Crystal record: Mg3Ti2 (R-3m)

This crystal was derived from Mg3Hf2 (R-3m) by replacing Hf by Ti.

Method
r2SCAN: meta-GGA DFT (our DFT code), gave the structure
PBEsol: plane-wave DFT (our DFT code), relaxed for itself
SevenNet-l3i5: machine-learned potential, relaxed for itself
LDA: all-electron DFT (FLEUR), at the r2SCAN geometry

Computing times, on virtual CPUs of a shared AMD EPYC server
Method | k-points | One run
r2SCAN (our DFT code) | 12×12×12 | 74 s on 1 CPU
r2SCAN (VASP) | 12×12×12 | not given
PBEsol (our DFT code) | 12×12×12 | 48 s on 1 CPU
LDA (FLEUR) | 12×12×12 | not given
TM (VASP) | 12×12×12 | not given
r2SCAN+SOC (our DFT code) | 12×12×12 | 66 s on 2 CPUs
SevenNet-l3i5 | n/a | under 1 s on 1 CPU
PBEsol+DMFT (w2dynamics) | 12×12×12 | not given
One run is the wall time to compute the 5-atom cell from scratch, at fixed geometry with those k-points, plus any analysis of its bands, orbitals and charges, which differs between methods. DMFT's k-points and times are for primitive cells, which can have fewer atoms, and one run covers its bands and all the iterations of its loop.

The density of states is a broadened average over interpolated bands, and can be 20% or more from the value at the Fermi level itself.

Structure
{"space_group": "R-3m (No. 166, hexagonal axes)", "abc_angstrom": [3.047, 3.047, 37.358], "angles": [90, 90, 120], "sites": [["Mg", "3a", 0, 0, 0], ["Mg", "6c", 0, 0, 0.4038], ["Ti", "6c", 0, 0, 0.1952]]}

Stability
At 0 K, r2SCAN finds no imaginary vibration at the zone centre. In r2SCAN it is unstable against its elements.

Properties
Formation energy (eV/atom): r2SCAN gives 0.065, PBEsol gives 0.073, SevenNet-l3i5 gives 0.051
Volume per atom (Å³): r2SCAN gives 20.02, PBEsol gives 19.67, SevenNet-l3i5 gives 20.27
Bulk modulus (GPa): PBEsol gives 61, SevenNet-l3i5 gives 55
Density of states at E_F (states/eV per atom): r2SCAN gives 0.65, PBEsol gives 0.74, LDA gives 0.77
Shear modulus (GPa): PBEsol gives 23, SevenNet-l3i5 gives 10
Debye temperature from elasticity (K): PBEsol gives 351, SevenNet-l3i5 gives 234
Highest phonon at Γ (cm⁻¹): r2SCAN gives 305, PBEsol gives 302, SevenNet-l3i5 gives 246

It has no band gap in r2SCAN, and the states at the Fermi level are mainly Ti d. Local-orbital optB88-vdW in the program CP2K has no result, as it failed a test of convergence. Dynamical mean-field theory (PBEsol+DMFT in w2dynamics; U = 3.7 eV and J = 0.57 eV on Ti d) describes the paramagnet at 600 K. Such results depend on U and J. The paramagnet is a Fermi liquid. It has a mass enhancement of 1.2 and no large unscreened d moment.